Relaxed structures: Au5Cu6Zn

Films of Au5Cu6Zn with (001) faces were cut to different thicknesses. Each has the bulk's composition, and bare surfaces. Indices refer to the conventional cell of the ordered crystal (Immm). On the tetragonal axes of the simpler crystal in which Zn and Au aren't told apart, (001) is of the type {110}. The in-plane lattice was held at the bulk's, and all atoms relaxed.

Au5Cu6Zn (Immm), relaxed in r2SCAN+D4:
{"group": "Immm", "cell": {"a": 3.933, "b": 7.278, "c": 11.818}, "sites": [["Au", "2b", 0, 0.5, 0.5], ["Au", "4i", 0, 0, 0.17], ["Au", "4j", 0, 0.5, 0.1577], ["Cu", "4g", 0, 0.2482, 0], ["Cu", "8l", 0, 0.2495, 0.335], ["Zn", "2c", 0, 0, 0.5]]}

The (001) surface of Au5Cu6Zn (Immm), 5.9 Å film, relaxed in r2SCAN:
12
Lattice="7.3052 0 0 0 3.9473 0 0 0 16.9938" pbc="T T F"
Au 3.653 1.974 6.483
Au 0 1.974 6.634
Cu 1.793 0 6.659
Cu 5.512 0 6.659
Zn 0 0 8.497
Au 3.653 0 8.497
Cu 1.852 1.974 8.497
Cu 5.453 1.974 8.497
Cu 1.793 0 10.335
Cu 5.512 0 10.335
Au 0 1.974 10.36
Au 3.653 1.974 10.511

The (001) surface of Au5Cu6Zn (Immm), 5.9 Å film, relaxed in PBEsol:
12
Lattice="7.2718 0 0 0 3.9161 0 0 0 16.9938" pbc="T T F"
Au 3.636 1.958 6.51
Au 0 1.958 6.643
Cu 1.786 0 6.663
Cu 5.485 0 6.663
Zn 0 0 8.497
Au 3.636 0 8.497
Cu 1.837 1.958 8.497
Cu 5.434 1.958 8.497
Cu 1.786 0 10.33
Cu 5.485 0 10.33
Au 0 1.958 10.351
Au 3.636 1.958 10.484

The (001) surface of Au5Cu6Zn (Immm), 11.8 Å film, relaxed in r2SCAN:
24
Lattice="7.3052 0 0 0 3.9473 0 0 0 22.887" pbc="T T F"
Au 3.653 1.974 6.467
Cu 1.79 0 6.649
Cu 5.516 0 6.649
Au 0 1.974 6.614
Zn 0 0 8.498
Au 3.653 0 8.489
Cu 1.851 1.974 8.461
Cu 5.454 1.974 8.461
Au 0 1.974 10.334
Cu 1.827 0 10.422
Cu 5.479 0 10.422
Au 3.653 1.974 10.51
Au 0 0 12.377
Cu 1.826 1.974 12.465
Cu 5.479 1.974 12.465
Au 3.653 0 12.553
Cu 1.801 0 14.426
Cu 5.504 0 14.426
Au 0 1.974 14.398
Zn 3.653 1.974 14.389
Cu 1.863 1.974 16.238
Cu 5.442 1.974 16.238
Au 3.653 0 16.273
Au 0 0 16.42

The (001) surface of Au5Cu6Zn (Immm), 11.8 Å film, relaxed in PBEsol:
24
Lattice="7.2718 0 0 0 3.9161 0 0 0 22.887" pbc="T T F"
Au 3.636 1.958 6.515
Au 0 1.958 6.647
Cu 1.783 0 6.676
Cu 5.489 0 6.676
Zn 0 0 8.522
Au 3.636 0 8.51
Cu 1.837 1.958 8.487
Cu 5.435 1.958 8.487
Cu 1.818 0 10.437
Cu 5.454 0 10.437
Au 0 1.958 10.357
Au 3.636 1.958 10.506
Au 0 0 12.381
Cu 1.818 1.958 12.45
Cu 5.454 1.958 12.45
Au 3.636 0 12.53
Cu 1.799 0 14.4
Cu 5.473 0 14.4
Au 0 1.958 14.377
Zn 3.636 1.958 14.365
Au 3.636 0 16.24
Cu 1.853 1.958 16.211
Cu 5.419 1.958 16.211
Au 0 0 16.372

The (001) surface of Au5Cu6Zn (Immm), 17.7 Å film, relaxed in r2SCAN:
36
Lattice="7.3052 0 0 0 3.9473 0 0 0 28.7802" pbc="T T F"
Au 3.653 1.974 6.46
Cu 1.787 0 6.638
Cu 5.518 0 6.638
Au 0 1.974 6.583
Cu 1.841 1.974 8.436
Cu 5.464 1.974 8.436
Zn 0 0 8.488
Au 3.653 0 8.479
Au 0 1.974 10.332
Cu 1.821 0 10.408
Cu 5.484 0 10.408
Au 3.653 1.974 10.491
Au 0 0 12.377
Cu 1.826 1.974 12.435
Cu 5.48 1.974 12.435
Au 3.653 0 12.525
Cu 1.812 0 14.39
Cu 5.494 0 14.39
Au 0 1.974 14.39
Zn 3.653 1.974 14.39
Au 3.653 0 16.255
Cu 1.826 1.974 16.345
Cu 5.48 1.974 16.345
Au 0 0 16.403
Au 3.653 1.974 18.289
Cu 1.821 0 18.372
Cu 5.484 0 18.372
Au 0 1.974 18.448
Zn 0 0 20.292
Au 3.653 0 20.301
Cu 1.841 1.974 20.344
Cu 5.464 1.974 20.344
Cu 1.787 0 22.142
Cu 5.518 0 22.142
Au 0 1.974 22.197
Au 3.653 1.974 22.321

The (001) surface of Au5Cu6Zn (Immm), 17.7 Å film, relaxed in PBEsol:
36
Lattice="7.2718 0 0 0 3.9161 0 0 0 28.7802" pbc="T T F"
Au 3.636 1.958 6.532
Au 0 1.958 6.643
Cu 1.781 0 6.693
Cu 5.491 0 6.693
Zn 0 0 8.538
Au 3.636 0 8.526
Cu 1.828 1.958 8.489
Cu 5.443 1.958 8.489
Cu 1.814 0 10.447
Cu 5.458 0 10.447
Au 0 1.958 10.379
Au 3.636 1.958 10.515
Au 0 0 12.402
Cu 1.818 1.958 12.446
Cu 5.454 1.958 12.446
Au 3.636 0 12.53
Cu 1.808 0 14.39
Cu 5.464 0 14.39
Au 0 1.958 14.39
Zn 3.636 1.958 14.39
Au 3.636 0 16.25
Cu 1.818 1.958 16.334
Cu 5.454 1.958 16.334
Au 0 0 16.379
Cu 1.814 0 18.333
Cu 5.458 0 18.333
Au 3.636 1.958 18.266
Au 0 1.958 18.401
Zn 0 0 20.243
Au 3.636 0 20.254
Cu 1.828 1.958 20.292
Cu 5.443 1.958 20.292
Cu 1.781 0 22.087
Cu 5.491 0 22.087
Au 0 1.958 22.137
Au 3.636 1.958 22.248

The (001) surface of Au5Cu6Zn (Immm), 17.7 Å film, relaxed in r2SCAN+D4:
36
Lattice="7.2799 0 0 0 3.9322 0 0 0 28.7802" pbc="T T F"
Au 3.64 1.966 6.48
Au 0 1.966 6.603
Cu 1.781 0 6.66
Cu 5.499 0 6.66
Zn 0 0 8.511
Au 3.64 0 8.5
Cu 1.832 1.966 8.46
Cu 5.448 1.966 8.46
Cu 1.815 0 10.424
Cu 5.465 0 10.424
Au 0 1.966 10.352
Au 3.64 1.966 10.505
Au 0 0 12.386
Cu 1.82 1.966 12.444
Cu 5.459 1.966 12.444
Au 3.64 0 12.531
Cu 1.807 0 14.39
Cu 5.473 0 14.39
Au 0 1.966 14.39
Zn 3.64 1.966 14.39
Au 3.64 0 16.249
Cu 1.82 1.966 16.336
Cu 5.459 1.966 16.336
Au 0 0 16.394
Au 3.64 1.966 18.275
Cu 1.815 0 18.356
Cu 5.465 0 18.356
Au 0 1.966 18.429
Zn 0 0 20.269
Au 3.64 0 20.28
Cu 1.832 1.966 20.32
Cu 5.448 1.966 20.32
Cu 1.781 0 22.12
Cu 5.499 0 22.12
Au 0 1.966 22.177
Au 3.64 1.966 22.3
